Relaxed structures: La2RhIn8

In La2RhIn8, one In atom in 24 (site 1 of 3) was replaced by Sn, Hg or Pb. All runs used one cell of 33 atoms, in which the atoms and the lattice relaxed.

La2RhIn8 (Cmmm), relaxed in r2SCAN:
{"group": "Cmmm", "cell": {"a": 6.668, "b": 6.698, "c": 12.414}, "sites": [["In", "4f", 0.25, 0.25, 0.5], ["In", "4l", 0, 0.5, 0.3051], ["In", "8m", 0.25, 0.25, 0.118], ["La", "4k", 0, 0, 0.306], ["Rh", "2a", 0, 0, 0]]}

La2RhIn8 (Cmmm), relaxed in PBEsol:
{"group": "Cmmm", "cell": {"a": 6.598, "b": 6.627, "c": 12.27}, "sites": [["In", "4f", 0.25, 0.25, 0.5], ["In", "4l", 0, 0.5, 0.3067], ["In", "8m", 0.25, 0.25, 0.1193], ["La", "4k", 0, 0, 0.3064], ["Rh", "2a", 0, 0, 0]]}

La2RhIn8 (Cmmm), relaxed in HSE06:
{"group": "Cmmm", "cell": {"a": 6.656, "b": 6.688, "c": 12.407}, "sites": [["In", "4f", 0.25, 0.25, 0.5], ["In", "4l", 0, 0.5, 0.3048], ["In", "8m", 0.25, 0.25, 0.1179], ["La", "4k", 0, 0, 0.306], ["Rh", "2a", 0, 0, 0]]}

Sn substituting for In (site 1 of 3) in La2RhIn8 (Cmmm), 1 in 24, relaxed in r2SCAN:
{"group": "P2/m", "cell": {"a": 6.703, "b": 12.39, "c": 10.558, "beta": 108.37}, "sites": [["In", "1b", 0, 0.5, 0], ["In", "2i", 0, 0.1183, 0], ["In", "2j", 0.5, 0.1181, 0], ["In", "2l", 0.5, 0.3044, 0.5], ["In", "2n", 0.1653, 0.5, 0.3325], ["In", "2n", 0.331, 0.5, 0.6631], ["In", "4o", 0.1622, 0.3034, 0.8319], ["In", "4o", 0.1681, 0.1182, 0.3335], ["In", "4o", 0.3337, 0.1181, 0.667], ["La", "2k", 0, 0.3056, 0.5], ["La", "4o", 0.3361, 0.3081, 0.1649], ["Rh", "1c", 0, 0, 0.5], ["Rh", "2m", 0.3333, 0, 0.1668], ["Sn", "1e", 0.5, 0.5, 0]]}

Sn substituting for In (site 1 of 3) in La2RhIn8 (Cmmm), 1 in 24, relaxed in PBEsol:
{"group": "P2/m", "cell": {"a": 6.63, "b": 12.244, "c": 10.448, "beta": 108.38}, "sites": [["In", "1b", 0, 0.5, 0], ["In", "2i", 0, 0.1196, 0], ["In", "2j", 0.5, 0.1193, 0], ["In", "2l", 0.5, 0.3061, 0.5], ["In", "2n", 0.1659, 0.5, 0.3327], ["In", "2n", 0.3309, 0.5, 0.6637], ["In", "4o", 0.1626, 0.3054, 0.832], ["In", "4o", 0.1681, 0.1195, 0.3335], ["In", "4o", 0.3336, 0.1194, 0.667], ["La", "2k", 0, 0.306, 0.5], ["La", "4o", 0.3359, 0.3083, 0.165], ["Rh", "1c", 0, 0, 0.5], ["Rh", "2m", 0.3332, 0, 0.1668], ["Sn", "1e", 0.5, 0.5, 0]]}

Sn substituting for In (site 1 of 3) in La2RhIn8 (Cmmm), 1 in 24, relaxed in HSE06:
{"group": "P2/m", "cell": {"a": 6.691, "b": 12.378, "c": 10.536, "beta": 108.32}, "sites": [["In", "1b", 0, 0.5, 0], ["In", "2i", 0, 0.1182, 0], ["In", "2j", 0.5, 0.118, 0], ["In", "2l", 0.5, 0.3043, 0.5], ["In", "2n", 0.1658, 0.5, 0.3328], ["In", "2n", 0.3308, 0.5, 0.6635], ["In", "4o", 0.1623, 0.3035, 0.8319], ["In", "4o", 0.168, 0.1181, 0.3335], ["In", "4o", 0.3336, 0.1181, 0.667], ["La", "2k", 0, 0.3057, 0.5], ["La", "4o", 0.3362, 0.3082, 0.1647], ["Rh", "1c", 0, 0, 0.5], ["Rh", "2m", 0.3334, 0, 0.1669], ["Sn", "1e", 0.5, 0.5, 0]]}

Hg substituting for In (site 1 of 3) in La2RhIn8 (Cmmm), 1 in 24, relaxed in r2SCAN:
{"group": "P2/m", "cell": {"a": 6.691, "b": 12.423, "c": 10.534, "beta": 108.48}, "sites": [["Hg", "1e", 0.5, 0.5, 0], ["In", "1b", 0, 0.5, 0], ["In", "2i", 0, 0.1178, 0], ["In", "2j", 0.5, 0.1181, 0], ["In", "2l", 0.5, 0.305, 0.5], ["In", "2n", 0.1723, 0.5, 0.3352], ["In", "2n", 0.3326, 0.5, 0.6681], ["In", "4o", 0.1658, 0.1178, 0.3329], ["In", "4o", 0.1664, 0.3044, 0.8331], ["In", "4o", 0.3335, 0.1178, 0.6663], ["La", "2k", 0, 0.306, 0.5], ["La", "4o", 0.3331, 0.3053, 0.1668], ["Rh", "1c", 0, 0, 0.5], ["Rh", "2m", 0.3338, 0, 0.1662]]}

Hg substituting for In (site 1 of 3) in La2RhIn8 (Cmmm), 1 in 24, relaxed in PBEsol:
{"group": "P2/m", "cell": {"a": 6.618, "b": 12.276, "c": 10.425, "beta": 108.49}, "sites": [["Hg", "1e", 0.5, 0.5, 0], ["In", "1b", 0, 0.5, 0], ["In", "2i", 0, 0.1191, 0], ["In", "2j", 0.5, 0.1193, 0], ["In", "2l", 0.5, 0.3064, 0.5], ["In", "2n", 0.1715, 0.5, 0.335], ["In", "2n", 0.3329, 0.5, 0.6687], ["In", "4o", 0.1658, 0.119, 0.3329], ["In", "4o", 0.1671, 0.3068, 0.8335], ["In", "4o", 0.3334, 0.1191, 0.6664], ["La", "2k", 0, 0.3064, 0.5], ["La", "4o", 0.3329, 0.3057, 0.1669], ["Rh", "1c", 0, 0, 0.5], ["Rh", "2m", 0.3336, 0, 0.1663]]}

Hg substituting for In (site 1 of 3) in La2RhIn8 (Cmmm), 1 in 24, relaxed in HSE06:
{"group": "P2/m", "cell": {"a": 6.679, "b": 12.42, "c": 10.514, "beta": 108.51}, "sites": [["Hg", "1e", 0.5, 0.5, 0], ["In", "1b", 0, 0.5, 0], ["In", "2i", 0, 0.1176, 0], ["In", "2j", 0.5, 0.118, 0], ["In", "2l", 0.5, 0.3047, 0.5], ["In", "2n", 0.1727, 0.5, 0.3354], ["In", "2n", 0.3327, 0.5, 0.669], ["In", "4o", 0.1656, 0.1176, 0.333], ["In", "4o", 0.1671, 0.3044, 0.8334], ["In", "4o", 0.3335, 0.1177, 0.6663], ["La", "2k", 0, 0.3061, 0.5], ["La", "4o", 0.3328, 0.3049, 0.1671], ["Rh", "1c", 0, 0, 0.5], ["Rh", "2m", 0.3336, 0, 0.1662]]}

Pb substituting for In (site 1 of 3) in La2RhIn8 (Cmmm), 1 in 24, relaxed in r2SCAN:
{"group": "P2/m", "cell": {"a": 6.712, "b": 12.412, "c": 10.569, "beta": 108.39}, "sites": [["In", "1b", 0, 0.5, 0], ["In", "2i", 0, 0.1178, 0], ["In", "2j", 0.5, 0.1178, 0], ["In", "2l", 0.5, 0.3043, 0.5], ["In", "2n", 0.1607, 0.5, 0.3304], ["In", "2n", 0.334, 0.5, 0.6593], ["In", "4o", 0.1622, 0.3013, 0.8316], ["In", "4o", 0.1685, 0.1179, 0.3339], ["In", "4o", 0.3333, 0.1179, 0.6669], ["La", "2k", 0, 0.3054, 0.5], ["La", "4o", 0.3349, 0.3065, 0.1659], ["Pb", "1e", 0.5, 0.5, 0], ["Rh", "1c", 0, 0, 0.5], ["Rh", "2m", 0.3339, 0, 0.1669]]}

Pb substituting for In (site 1 of 3) in La2RhIn8 (Cmmm), 1 in 24, relaxed in PBEsol:
{"group": "P2/m", "cell": {"a": 6.639, "b": 12.265, "c": 10.46, "beta": 108.4}, "sites": [["In", "1b", 0, 0.5, 0], ["In", "2i", 0, 0.1191, 0], ["In", "2j", 0.5, 0.1191, 0], ["In", "2l", 0.5, 0.306, 0.5], ["In", "2n", 0.1624, 0.5, 0.3311], ["In", "2n", 0.3332, 0.5, 0.6605], ["In", "4o", 0.1625, 0.3035, 0.8316], ["In", "4o", 0.1684, 0.1191, 0.3339], ["In", "4o", 0.3333, 0.1192, 0.6668], ["La", "2k", 0, 0.3058, 0.5], ["La", "4o", 0.3348, 0.3068, 0.166], ["Pb", "1e", 0.5, 0.5, 0], ["Rh", "1c", 0, 0, 0.5], ["Rh", "2m", 0.3337, 0, 0.1669]]}

Pb substituting for In (site 1 of 3) in La2RhIn8 (Cmmm), 1 in 24, relaxed in HSE06:
{"group": "P2/m", "cell": {"a": 6.701, "b": 12.402, "c": 10.546, "beta": 108.34}, "sites": [["In", "1b", 0, 0.5, 0], ["In", "2i", 0, 0.1177, 0], ["In", "2j", 0.5, 0.1177, 0], ["In", "2l", 0.5, 0.3041, 0.5], ["In", "2n", 0.1612, 0.5, 0.3306], ["In", "2n", 0.3338, 0.5, 0.6598], ["In", "4o", 0.1624, 0.3016, 0.8316], ["In", "4o", 0.1684, 0.1178, 0.3339], ["In", "4o", 0.3333, 0.1178, 0.6669], ["La", "2k", 0, 0.3055, 0.5], ["La", "4o", 0.3349, 0.3066, 0.1657], ["Pb", "1e", 0.5, 0.5, 0], ["Rh", "1c", 0, 0, 0.5], ["Rh", "2m", 0.3339, 0, 0.1669]]}
